Relaxed structures: BaTi2O5

Shear strain was applied to BaTi2O5 between [100] and [010]. The strain is the decrease of the right angle between them, in hundredths of a radian. Only the atoms relaxed in the strained cells.

BaTi2O5 (C2/m), relaxed in r2SCAN (VASP):
{"group": "C2/m", "cell": {"a": 16.967, "b": 3.892, "c": 9.514, "beta": 103.06}, "sites": [["Ba", "2a", 0, 0, 0], ["Ba", "4i", 0.1316, 0, 0.4843], ["O", "2d", 0, 0.5, 0.5], ["O", "4i", 0.0345, 0, 0.7092], ["O", "4i", 0.0581, 0.5, 0.2112], ["O", "4i", 0.1079, 0.5, 0.9264], ["O", "4i", 0.152, 0.5, 0.6862], ["O", "4i", 0.1756, 0, 0.1615], ["O", "4i", 0.2112, 0.5, 0.3779], ["O", "4i", 0.2353, 0, 0.8997], ["Ti", "4i", 0.0384, 0.5, 0.7095], ["Ti", "4i", 0.1665, 0.5, 0.1957], ["Ti", "4i", 0.2059, 0.5, 0.8734]]}

BaTi2O5 (C2/m), relaxed in PBEsol (VASP):
{"group": "C2/m", "cell": {"a": 16.865, "b": 3.875, "c": 9.442, "beta": 103.07}, "sites": [["Ba", "2a", 0, 0, 0], ["Ba", "4i", 0.1314, 0, 0.4844], ["O", "2d", 0, 0.5, 0.5], ["O", "4i", 0.0341, 0, 0.7091], ["O", "4i", 0.0577, 0.5, 0.2095], ["O", "4i", 0.1078, 0.5, 0.9265], ["O", "4i", 0.1522, 0.5, 0.6845], ["O", "4i", 0.1752, 0, 0.1613], ["O", "4i", 0.2108, 0.5, 0.3796], ["O", "4i", 0.2349, 0, 0.8992], ["Ti", "4i", 0.0385, 0.5, 0.7099], ["Ti", "4i", 0.1666, 0.5, 0.1956], ["Ti", "4i", 0.206, 0.5, 0.8729]]}

BaTi2O5 (C2/m), +1.12% shear strain between [100] and [010], relaxed in r2SCAN (VASP):
{"group": "P-1", "cell": {"a": 3.893, "b": 8.683, "c": 9.515, "alpha": 102.72, "beta": 90.14, "gamma": 102.31}, "sites": [["Ba", "1a", 0, 0, 0], ["Ba", "2i", 0.1313, 0.2632, 0.4843], ["O", "1f", 0.5, 0, 0.5], ["O", "2i", 0.0358, 0.0692, 0.7092], ["O", "2i", 0.1756, 0.3514, 0.1615], ["O", "2i", 0.2368, 0.4707, 0.8997], ["O", "2i", 0.2898, 0.5775, 0.6221], ["O", "2i", 0.3489, 0.696, 0.3137], ["O", "2i", 0.3903, 0.7841, 0.0736], ["O", "2i", 0.4433, 0.8837, 0.7886], ["Ti", "2i", 0.2914, 0.5882, 0.1265], ["Ti", "2i", 0.3341, 0.6669, 0.8043], ["Ti", "2i", 0.4646, 0.9231, 0.2905]]}

BaTi2O5 (C2/m), +1.12% shear strain between [100] and [010], relaxed in PBEsol (VASP):
{"group": "P-1", "cell": {"a": 3.875, "b": 8.631, "c": 9.442, "alpha": 102.73, "beta": 90.15, "gamma": 102.33}, "sites": [["Ba", "1a", 0, 0, 0], ["Ba", "2i", 0.1313, 0.2629, 0.4844], ["O", "1f", 0.5, 0, 0.5], ["O", "2i", 0.0342, 0.0682, 0.7091], ["O", "2i", 0.1752, 0.3505, 0.1613], ["O", "2i", 0.2363, 0.4697, 0.8992], ["O", "2i", 0.2901, 0.5784, 0.6204], ["O", "2i", 0.3487, 0.6955, 0.3155], ["O", "2i", 0.3908, 0.7845, 0.0735], ["O", "2i", 0.4432, 0.8846, 0.7905], ["Ti", "2i", 0.2914, 0.588, 0.1271], ["Ti", "2i", 0.3339, 0.6669, 0.8044], ["Ti", "2i", 0.4617, 0.923, 0.2901]]}

BaTi2O5 (C2/m), +2.25% shear strain between [100] and [010], relaxed in r2SCAN (VASP):
{"group": "P-1", "cell": {"a": 3.893, "b": 8.662, "c": 9.515, "alpha": 102.72, "beta": 90.29, "gamma": 101.69}, "sites": [["Ba", "1a", 0, 0, 0], ["Ba", "2i", 0.1308, 0.264, 0.4841], ["O", "1f", 0.5, 0, 0.5], ["O", "2i", 0.0421, 0.0698, 0.7096], ["O", "2i", 0.174, 0.3512, 0.1614], ["O", "2i", 0.2392, 0.4706, 0.8997], ["O", "2i", 0.2917, 0.5775, 0.6222], ["O", "2i", 0.3482, 0.696, 0.3138], ["O", "2i", 0.3891, 0.7842, 0.0735], ["O", "2i", 0.4484, 0.8838, 0.7886], ["Ti", "2i", 0.2867, 0.5885, 0.1266], ["Ti", "2i", 0.3365, 0.6671, 0.8046], ["Ti", "2i", 0.4876, 0.923, 0.2905]]}

BaTi2O5 (C2/m), +2.25% shear strain between [100] and [010], relaxed in PBEsol (VASP):
{"group": "P-1", "cell": {"a": 3.875, "b": 8.61, "c": 9.442, "alpha": 102.73, "beta": 90.29, "gamma": 101.71}, "sites": [["Ba", "1a", 0, 0, 0], ["Ba", "2i", 0.1311, 0.263, 0.4844], ["O", "1f", 0.5, 0, 0.5], ["O", "2i", 0.0343, 0.0682, 0.709], ["O", "2i", 0.1751, 0.3505, 0.1613], ["O", "2i", 0.2378, 0.4698, 0.8992], ["O", "2i", 0.2912, 0.5784, 0.6205], ["O", "2i", 0.3498, 0.6955, 0.3154], ["O", "2i", 0.389, 0.7845, 0.0735], ["O", "2i", 0.4443, 0.8846, 0.7905], ["Ti", "2i", 0.2888, 0.5881, 0.1271], ["Ti", "2i", 0.3344, 0.6669, 0.8044], ["Ti", "2i", 0.462, 0.923, 0.2901]]}

BaTi2O5 (C2/m), +3.38% shear strain between [100] and [010], relaxed in r2SCAN (VASP):
{"group": "P-1", "cell": {"a": 3.893, "b": 8.641, "c": 9.515, "alpha": 102.72, "beta": 90.44, "gamma": 101.07}, "sites": [["Ba", "1a", 0, 0, 0], ["Ba", "2i", 0.1306, 0.264, 0.484], ["O", "1f", 0.5, 0, 0.5], ["O", "2i", 0.0422, 0.0703, 0.7097], ["O", "2i", 0.1739, 0.3513, 0.1614], ["O", "2i", 0.2406, 0.4706, 0.8997], ["O", "2i", 0.2928, 0.5774, 0.6223], ["O", "2i", 0.3492, 0.6959, 0.3138], ["O", "2i", 0.3878, 0.7842, 0.0734], ["O", "2i", 0.4493, 0.8837, 0.7885], ["Ti", "2i", 0.2842, 0.5886, 0.1266], ["Ti", "2i", 0.3371, 0.667, 0.8047], ["Ti", "2i", 0.4885, 0.9229, 0.2905]]}

BaTi2O5 (C2/m), +3.38% shear strain between [100] and [010], relaxed in PBEsol (VASP):
{"group": "P-1", "cell": {"a": 3.875, "b": 8.589, "c": 9.442, "alpha": 102.73, "beta": 90.44, "gamma": 101.09}, "sites": [["Ba", "1a", 0, 0, 0], ["Ba", "2i", 0.131, 0.263, 0.4845], ["O", "1f", 0.5, 0, 0.5], ["O", "2i", 0.0344, 0.0682, 0.709], ["O", "2i", 0.1751, 0.3506, 0.1612], ["O", "2i", 0.2393, 0.4698, 0.8993], ["O", "2i", 0.2921, 0.5784, 0.6205], ["O", "2i", 0.3508, 0.6954, 0.3154], ["O", "2i", 0.3875, 0.7845, 0.0734], ["O", "2i", 0.4453, 0.8846, 0.7905], ["Ti", "2i", 0.2862, 0.5881, 0.127], ["Ti", "2i", 0.3349, 0.6669, 0.8045], ["Ti", "2i", 0.4623, 0.923, 0.2901]]}
